Crystal record: Y2AlInN4 (Cm)

This crystal was derived from Y2ScInN4 (Cm; itself made from ScN by substitution) by replacing Sc by Al.

How was it computed?
The geometry is from PBE (VASP, 520 eV cutoff) under symmetry constraints. Values from the machine-learned potential PET-OMAD-S+D3(BJ) follow a separate relaxation.

Computing times, on virtual CPUs of a shared server
Method | k-points | One run
PBE (VASP) | 8×8×4 | 3.2 min on 1 CPU
PET-OMAD-S+D3(BJ) | n/a | under 1 s on 1 CPU
One run is the wall time to compute the 8-atom cell from scratch, at fixed geometry with those k-points, plus any analysis of its bands, orbitals and charges, which differs between methods.

A machine-learned potential finds that this structure, once disturbed, distorts and gains at least 69 meV per atom.

Where are the atoms?
The crystal is monoclinic (Cm). Its primitive cell in extended XYZ format, in Å:
8
Lattice="5.4649 -1.6253 0.2099 5.4649 1.6253 0.2099 -0.7792 0 5.9021" pbc="T T T"
N 0.929 0 2.117
N 6.35 0 5.289
N 8.953 0 4.104
N 3.875 0 0.64
Al 2.223 0 4.806
Y -0.754 0 5.836
Y 8.012 0 1.952
In 5.16 0 3.284

Y has 6 N at 2.32 to 2.71 Å; Al has 5 N at 1.94 to 2.25 Å; In has 5 N at 2.25 to 2.41 Å.

What does the calculation predict?
Property | PBE | PET-OMAD-S+D3(BJ)
Band gap (eV) | 1.37 | n/a
Formation energy (eV/atom) | −0.937 | −1.206
Volume per atom (Å³) | 13.17 | 12.19
Bulk modulus (GPa) | n/a | 144
Harmonic-mean electron mass (m_e) | 0.195 | n/a

In PBE the gap is nearly direct; the valence edge is mainly N p. Local-orbital LDA in the program CP2K disagrees on the harmonic-mean electron mass, giving 0.362 m_e.

What is known of its stability?
At 0 K, PET-OMAD-S+D3(BJ) finds no imaginary vibration in a supercell of 64 atoms.